Relaxed structures: Y5Si3

In Y5Si3, one Y atom in 20 (15-fold site) was replaced by Na, K or Ba. All runs used one cell of 32 atoms, in which the atoms and the lattice relaxed.

Y5Si3 (P63/mcm), relaxed in HSE03:
{"group": "P6_3/mcm", "cell": {"a": 8.441, "c": 6.383}, "sites": [["Si", "6g", 0, 0.3944, 0.75], ["Y", "4d", "1/3", "2/3", 0], ["Y", "6g", 0, 0.2432, 0.25]]}

Na substituting for Y (15-fold site) in Y5Si3 (P63/mcm), 1 in 20, relaxed in r2SCAN:
{"group": "Amm2", "cell": {"a": 12.915, "b": 14.589, "c": 8.434}, "sites": [["Na", "2a", 0, 0, 0.2402], ["Si", "2a", 0, 0, 0.6162], ["Si", "2b", 0.5, 0, 0.6059], ["Si", "4c", 0.2616, 0, 0.396], ["Si", "4d", 0, 0.2028, 0.194], ["Si", "4e", 0.5, 0.1973, 0.1983], ["Si", "8f", 0.2488, 0.1975, 0.803], ["Y", "2b", 0.5, 0, 0.2465], ["Y", "4c", 0.252, 0, 0.7552], ["Y", "4d", 0, 0.1238, 0.8821], ["Y", "4e", 0.5, 0.121, 0.8785], ["Y", "8f", 0.124, 0.1603, 0.4951], ["Y", "8f", 0.2498, 0.1219, 0.1219], ["Y", "8f", 0.3757, 0.1691, 0.5008]]}

Na substituting for Y (15-fold site) in Y5Si3 (P63/mcm), 1 in 20, relaxed in PBEsol:
{"group": "Amm2", "cell": {"a": 12.664, "b": 14.466, "c": 8.359}, "sites": [["Na", "2a", 0, 0, 0.2408], ["Si", "2a", 0, 0, 0.6182], ["Si", "2b", 0.5, 0, 0.6037], ["Si", "4c", 0.2634, 0, 0.3966], ["Si", "4d", 0, 0.2032, 0.1941], ["Si", "4e", 0.5, 0.1972, 0.1986], ["Si", "8f", 0.2477, 0.1975, 0.803], ["Y", "2b", 0.5, 0, 0.2459], ["Y", "4c", 0.2525, 0, 0.7541], ["Y", "4d", 0, 0.1251, 0.8812], ["Y", "4e", 0.5, 0.121, 0.8778], ["Y", "8f", 0.1242, 0.1593, 0.4949], ["Y", "8f", 0.2504, 0.1226, 0.1227], ["Y", "8f", 0.3756, 0.17, 0.5011]]}

Na substituting for Y (15-fold site) in Y5Si3 (P63/mcm), 1 in 20, relaxed in r2SCAN+SOC:
{"group": "Amm2", "cell": {"a": 12.914, "b": 14.589, "c": 8.434}, "sites": [["Na", "2b", 0.5, 0, 0.2402], ["Si", "2a", 0, 0, 0.6059], ["Si", "2b", 0.5, 0, 0.6162], ["Si", "4c", 0.2384, 0, 0.396], ["Si", "4d", 0, 0.1973, 0.1983], ["Si", "4e", 0.5, 0.2028, 0.194], ["Si", "8f", 0.2512, 0.1975, 0.803], ["Y", "2a", 0, 0, 0.2465], ["Y", "4c", 0.248, 0, 0.7552], ["Y", "4d", 0, 0.121, 0.8785], ["Y", "4e", 0.5, 0.1238, 0.8821], ["Y", "8f", 0.1243, 0.1691, 0.5008], ["Y", "8f", 0.2502, 0.1219, 0.1219], ["Y", "8f", 0.376, 0.1603, 0.4951]]}

Na substituting for Y (15-fold site) in Y5Si3 (P63/mcm), 1 in 20, relaxed in HSE06:
{"group": "Amm2", "cell": {"a": 12.894, "b": 14.551, "c": 8.412}, "sites": [["Na", "2a", 0, 0, 0.2398], ["Si", "2a", 0, 0, 0.6145], ["Si", "2b", 0.5, 0, 0.6048], ["Si", "4c", 0.262, 0, 0.3972], ["Si", "4d", 0, 0.204, 0.195], ["Si", "4e", 0.5, 0.1979, 0.1988], ["Si", "8f", 0.2489, 0.1982, 0.8021], ["Y", "2b", 0.5, 0, 0.2455], ["Y", "4c", 0.2509, 0, 0.7567], ["Y", "4d", 0, 0.1219, 0.8844], ["Y", "4e", 0.5, 0.1205, 0.8788], ["Y", "8f", 0.1239, 0.1608, 0.495], ["Y", "8f", 0.2491, 0.1208, 0.1206], ["Y", "8f", 0.3756, 0.1691, 0.5007]]}

Na substituting for Y (15-fold site) in Y5Si3 (P63/mcm), 1 in 20, relaxed in HSE03:
{"group": "Amm2", "cell": {"a": 12.891, "b": 14.564, "c": 8.418}, "sites": [["Na", "2a", 0, 0, 0.24], ["Si", "2a", 0, 0, 0.6153], ["Si", "2b", 0.5, 0, 0.6049], ["Si", "4c", 0.262, 0, 0.3969], ["Si", "4d", 0, 0.2037, 0.1946], ["Si", "4e", 0.5, 0.1977, 0.1987], ["Si", "8f", 0.2488, 0.198, 0.8024], ["Y", "2b", 0.5, 0, 0.246], ["Y", "4c", 0.2516, 0, 0.7559], ["Y", "4d", 0, 0.1229, 0.8833], ["Y", "4e", 0.5, 0.1207, 0.8786], ["Y", "8f", 0.124, 0.1605, 0.4951], ["Y", "8f", 0.2496, 0.1214, 0.1213], ["Y", "8f", 0.3756, 0.1691, 0.5007]]}

K substituting for Y (15-fold site) in Y5Si3 (P63/mcm), 1 in 20, relaxed in r2SCAN:
{"group": "Amm2", "cell": {"a": 12.961, "b": 14.686, "c": 8.45}, "sites": [["K", "2b", 0.5, 0, 0.2335], ["Si", "2a", 0, 0, 0.6061], ["Si", "2b", 0.5, 0, 0.6203], ["Si", "4c", 0.2382, 0, 0.395], ["Si", "4d", 0, 0.1968, 0.1973], ["Si", "4e", 0.5, 0.2087, 0.1942], ["Si", "8f", 0.2497, 0.1972, 0.8026], ["Y", "2a", 0, 0, 0.2471], ["Y", "4c", 0.2495, 0, 0.7561], ["Y", "4d", 0, 0.1209, 0.8775], ["Y", "4e", 0.5, 0.1242, 0.8822], ["Y", "8f", 0.1237, 0.1685, 0.5011], ["Y", "8f", 0.245, 0.1226, 0.1217], ["Y", "8f", 0.3749, 0.1622, 0.4968]]}

K substituting for Y (15-fold site) in Y5Si3 (P63/mcm), 1 in 20, relaxed in PBEsol:
{"group": "Amm2", "cell": {"a": 12.706, "b": 14.567, "c": 8.369}, "sites": [["K", "2b", 0.5, 0, 0.2329], ["Si", "2a", 0, 0, 0.6041], ["Si", "2b", 0.5, 0, 0.6221], ["Si", "4c", 0.2364, 0, 0.3954], ["Si", "4d", 0, 0.1968, 0.1975], ["Si", "4e", 0.5, 0.2087, 0.1946], ["Si", "8f", 0.2511, 0.1971, 0.8029], ["Y", "2a", 0, 0, 0.2466], ["Y", "4c", 0.2487, 0, 0.7544], ["Y", "4d", 0, 0.121, 0.8767], ["Y", "4e", 0.5, 0.1256, 0.8817], ["Y", "8f", 0.1238, 0.1694, 0.5014], ["Y", "8f", 0.2445, 0.1236, 0.1227], ["Y", "8f", 0.3748, 0.161, 0.4965]]}

K substituting for Y (15-fold site) in Y5Si3 (P63/mcm), 1 in 20, relaxed in r2SCAN+SOC:
{"group": "Amm2", "cell": {"a": 12.961, "b": 14.686, "c": 8.45}, "sites": [["K", "2b", 0.5, 0, 0.2335], ["Si", "2a", 0, 0, 0.6061], ["Si", "2b", 0.5, 0, 0.6203], ["Si", "4c", 0.2383, 0, 0.395], ["Si", "4d", 0, 0.1968, 0.1973], ["Si", "4e", 0.5, 0.2087, 0.1942], ["Si", "8f", 0.2497, 0.1972, 0.8026], ["Y", "2a", 0, 0, 0.2471], ["Y", "4c", 0.2495, 0, 0.7561], ["Y", "4d", 0, 0.121, 0.8775], ["Y", "4e", 0.5, 0.1242, 0.8822], ["Y", "8f", 0.1237, 0.1685, 0.5011], ["Y", "8f", 0.245, 0.1227, 0.1217], ["Y", "8f", 0.3749, 0.1622, 0.4968]]}

K substituting for Y (15-fold site) in Y5Si3 (P63/mcm), 1 in 20, relaxed in HSE06:
{"group": "Amm2", "cell": {"a": 12.941, "b": 14.642, "c": 8.432}, "sites": [["K", "2b", 0.5, 0, 0.2344], ["Si", "2a", 0, 0, 0.605], ["Si", "2b", 0.5, 0, 0.6183], ["Si", "4c", 0.2379, 0, 0.3962], ["Si", "4d", 0, 0.1975, 0.1978], ["Si", "4e", 0.5, 0.2093, 0.1951], ["Si", "8f", 0.2496, 0.198, 0.8017], ["Y", "2a", 0, 0, 0.2459], ["Y", "4c", 0.2503, 0, 0.7576], ["Y", "4d", 0, 0.1204, 0.8779], ["Y", "4e", 0.5, 0.1224, 0.8839], ["Y", "8f", 0.1237, 0.1684, 0.5009], ["Y", "8f", 0.246, 0.1215, 0.1203], ["Y", "8f", 0.3751, 0.1627, 0.4969]]}

K substituting for Y (15-fold site) in Y5Si3 (P63/mcm), 1 in 20, relaxed in HSE03:
{"group": "Amm2", "cell": {"a": 12.939, "b": 14.655, "c": 8.436}, "sites": [["K", "2b", 0.5, 0, 0.2342], ["Si", "2a", 0, 0, 0.6051], ["Si", "2b", 0.5, 0, 0.619], ["Si", "4c", 0.2378, 0, 0.396], ["Si", "4d", 0, 0.1973, 0.1977], ["Si", "4e", 0.5, 0.2092, 0.1948], ["Si", "8f", 0.2498, 0.1978, 0.8019], ["Y", "2a", 0, 0, 0.2464], ["Y", "4c", 0.2499, 0, 0.7569], ["Y", "4d", 0, 0.1206, 0.8777], ["Y", "4e", 0.5, 0.1232, 0.8831], ["Y", "8f", 0.1237, 0.1685, 0.501], ["Y", "8f", 0.2456, 0.122, 0.1209], ["Y", "8f", 0.375, 0.1624, 0.4969]]}

Ba substituting for Y (15-fold site) in Y5Si3 (P63/mcm), 1 in 20, relaxed in r2SCAN:
{"group": "Amm2", "cell": {"a": 12.944, "b": 14.763, "c": 8.47}, "sites": [["Ba", "2b", 0.5, 0, 0.2333], ["Si", "2a", 0, 0, 0.6066], ["Si", "2b", 0.5, 0, 0.6186], ["Si", "4c", 0.2412, 0, 0.3931], ["Si", "4d", 0, 0.1962, 0.1959], ["Si", "4e", 0.5, 0.209, 0.1953], ["Si", "8f", 0.2483, 0.1966, 0.8026], ["Y", "2a", 0, 0, 0.2467], ["Y", "4c", 0.2509, 0, 0.7563], ["Y", "4d", 0, 0.1214, 0.8765], ["Y", "4e", 0.5, 0.1239, 0.8802], ["Y", "8f", 0.1234, 0.1673, 0.501], ["Y", "8f", 0.2416, 0.1234, 0.1217], ["Y", "8f", 0.3733, 0.1662, 0.4998]]}

Ba substituting for Y (15-fold site) in Y5Si3 (P63/mcm), 1 in 20, relaxed in PBEsol:
{"group": "Amm2", "cell": {"a": 12.693, "b": 14.63, "c": 8.379}, "sites": [["Ba", "2b", 0.5, 0, 0.2325], ["Si", "2a", 0, 0, 0.6047], ["Si", "2b", 0.5, 0, 0.6187], ["Si", "4c", 0.2402, 0, 0.394], ["Si", "4d", 0, 0.1965, 0.1963], ["Si", "4e", 0.5, 0.209, 0.1962], ["Si", "8f", 0.2494, 0.1967, 0.8025], ["Y", "2a", 0, 0, 0.2462], ["Y", "4c", 0.2504, 0, 0.7551], ["Y", "4d", 0, 0.1214, 0.876], ["Y", "4e", 0.5, 0.1243, 0.8808], ["Y", "8f", 0.1237, 0.168, 0.501], ["Y", "8f", 0.242, 0.124, 0.1224], ["Y", "8f", 0.3736, 0.1653, 0.4993]]}

Ba substituting for Y (15-fold site) in Y5Si3 (P63/mcm), 1 in 20, relaxed in r2SCAN+SOC:
{"group": "Amm2", "cell": {"a": 12.943, "b": 14.762, "c": 8.469}, "sites": [["Ba", "2b", 0.5, 0, 0.2332], ["Si", "2a", 0, 0, 0.6067], ["Si", "2b", 0.5, 0, 0.6185], ["Si", "4c", 0.2412, 0, 0.3931], ["Si", "4d", 0, 0.1962, 0.1959], ["Si", "4e", 0.5, 0.209, 0.1952], ["Si", "8f", 0.2483, 0.1966, 0.8026], ["Y", "2a", 0, 0, 0.2468], ["Y", "4c", 0.2509, 0, 0.7563], ["Y", "4d", 0, 0.1214, 0.8765], ["Y", "4e", 0.5, 0.1239, 0.8802], ["Y", "8f", 0.1234, 0.1673, 0.501], ["Y", "8f", 0.2416, 0.1234, 0.1217], ["Y", "8f", 0.3733, 0.1662, 0.4998]]}

Ba substituting for Y (15-fold site) in Y5Si3 (P63/mcm), 1 in 20, relaxed in HSE06:
{"group": "Amm2", "cell": {"a": 12.918, "b": 14.711, "c": 8.459}, "sites": [["Ba", "2b", 0.5, 0, 0.235], ["Si", "2a", 0, 0, 0.6058], ["Si", "2b", 0.5, 0, 0.6168], ["Si", "4c", 0.2409, 0, 0.3942], ["Si", "4d", 0, 0.1967, 0.1965], ["Si", "4e", 0.5, 0.2092, 0.1955], ["Si", "8f", 0.2482, 0.1973, 0.8018], ["Y", "2a", 0, 0, 0.2456], ["Y", "4c", 0.2508, 0, 0.7579], ["Y", "4d", 0, 0.121, 0.8771], ["Y", "4e", 0.5, 0.1228, 0.8806], ["Y", "8f", 0.1232, 0.1673, 0.5009], ["Y", "8f", 0.2425, 0.1225, 0.1207], ["Y", "8f", 0.3733, 0.1661, 0.4999]]}

Ba substituting for Y (15-fold site) in Y5Si3 (P63/mcm), 1 in 20, relaxed in HSE03:
{"group": "Amm2", "cell": {"a": 12.917, "b": 14.726, "c": 8.46}, "sites": [["Ba", "2b", 0.5, 0, 0.2346], ["Si", "2a", 0, 0, 0.6057], ["Si", "2b", 0.5, 0, 0.6174], ["Si", "4c", 0.2409, 0, 0.3941], ["Si", "4d", 0, 0.1967, 0.1964], ["Si", "4e", 0.5, 0.209, 0.1956], ["Si", "8f", 0.2483, 0.1971, 0.802], ["Y", "2a", 0, 0, 0.246], ["Y", "4c", 0.2508, 0, 0.7571], ["Y", "4d", 0, 0.1211, 0.8769], ["Y", "4e", 0.5, 0.1232, 0.8805], ["Y", "8f", 0.1234, 0.1674, 0.5009], ["Y", "8f", 0.2423, 0.1228, 0.1211], ["Y", "8f", 0.3734, 0.1661, 0.4999]]}
